Relaxed structures: SnSi5

In SnSi5, every Sn atom was replaced by C or Ge. Each began in the structure of SnSi5, and the atoms and the lattice relaxed within its symmetry.

CSi5 (P31m), relaxed in PBE (GPAW):
{"group": "P31m", "cell": {"a": 6.196, "c": 5.996}, "sites": [["C", "2b", "1/3", "2/3", 0.0611], ["Si", "1a", 0, 0, 0.0681], ["Si", "1a", 0, 0, 0.4622], ["Si", "2b", "1/3", "2/3", 0.3847], ["Si", "3c", 0, 0.3522, 0.5654], ["Si", "3c", 0, 0.3821, 0.9606]]}

GeSi5 (P31m), relaxed in PBE (GPAW):
{"group": "P31m", "cell": {"a": 6.731, "c": 6.42}, "sites": [["Ge", "2b", "1/3", "2/3", 0.0635], ["Si", "1a", 0, 0, 0.0626], ["Si", "1a", 0, 0, 0.4346], ["Si", "2b", "1/3", "2/3", 0.4433], ["Si", "3c", 0, 0.3272, 0.9337], ["Si", "3c", 0, 0.3317, 0.5627]]}

GeSi5 (P31m), held on the lattice of SnSi5, relaxed in PBE (GPAW):
{"group": "P31m", "cell": {"a": 6.902, "c": 6.596}, "sites": [["Ge", "2b", "1/3", "2/3", 0.0631], ["Si", "1a", 0, 0, 0.0621], ["Si", "1a", 0, 0, 0.4346], ["Si", "2b", "1/3", "2/3", 0.4435], ["Si", "3c", 0, 0.3269, 0.9338], ["Si", "3c", 0, 0.3316, 0.5629]]}
